Relaxed structures: PbTe

In PbTe, one Pb atom in 16 was replaced by Al, Sb or Bi. All runs used one cell of 32 atoms, in which the atoms and the lattice relaxed.

Al substituting for Pb in PbTe (Fm-3m), 1 in 16, spin-polarized, relaxed in PBEsol (VASP):
{"group": "Im-3m", "cell": {"a": 12.821}, "sites": [["Al", "2a", 0, 0, 0], ["Pb", "6b", 0, 0, 0.5], ["Pb", "24h", 0, 0.2494, 0.2494], ["Te", "8c", 0.25, 0.25, 0.25], ["Te", "12d", 0, 0.25, 0.5], ["Te", "12e", 0, 0, 0.234]]}

Al substituting for Pb in PbTe (Fm-3m), 1 in 16, spin-polarized, relaxed in LDA (CP2K):
{"group": "Im-3m", "cell": {"a": 12.65}, "sites": [["Al", "2a", 0, 0, 0], ["Pb", "6b", 0, 0, 0.5], ["Pb", "24h", 0, 0.2495, 0.2495], ["Te", "8c", 0.25, 0.25, 0.25], ["Te", "12d", 0, 0.25, 0.5], ["Te", "12e", 0, 0, 0.2356]]}

Sb substituting for Pb in PbTe (Fm-3m), 1 in 16, relaxed in PBEsol (VASP):
{"group": "R3m", "cell": {"a": 18.189, "c": 11.142}, "sites": [["Pb", "9b", 0.0834, 0.1668, 0.6677], ["Pb", "9b", 0.1667, 0.3335, 0.3351], ["Pb", "9b", 0.1669, 0.0835, 0.3352], ["Pb", "18c", 0, 0.2504, 0.0014], ["Sb", "3a", 0, 0, 0.0018], ["Te", "3a", 0, 0, 0.5013], ["Te", "9b", 0, 0.5, 0.5013], ["Te", "9b", 0.0809, 0.1619, 0.1632], ["Te", "9b", 0.162, 0.081, 0.8393], ["Te", "18c", 0, 0.25, 0.5013]]}

Bi substituting for Pb in PbTe (Fm-3m), 1 in 16, relaxed in PBEsol (VASP):
{"group": "Im-3m", "cell": {"a": 12.882}, "sites": [["Bi", "2a", 0, 0, 0], ["Pb", "6b", 0, 0, 0.5], ["Pb", "24h", 0, 0.2506, 0.2506], ["Te", "8c", 0.25, 0.25, 0.25], ["Te", "12d", 0, 0.25, 0.5], ["Te", "12e", 0, 0, 0.2463]]}

Bi substituting for Pb in PbTe (Fm-3m), 1 in 16, relaxed in LDA (CP2K):
{"group": "Im-3m", "cell": {"a": 12.716}, "sites": [["Bi", "2a", 0, 0, 0], ["Pb", "6b", 0, 0, 0.5], ["Pb", "24h", 0, 0.2507, 0.2507], ["Te", "8c", 0.25, 0.25, 0.25], ["Te", "12d", 0, 0.25, 0.5], ["Te", "12e", 0, 0, 0.2482]]}
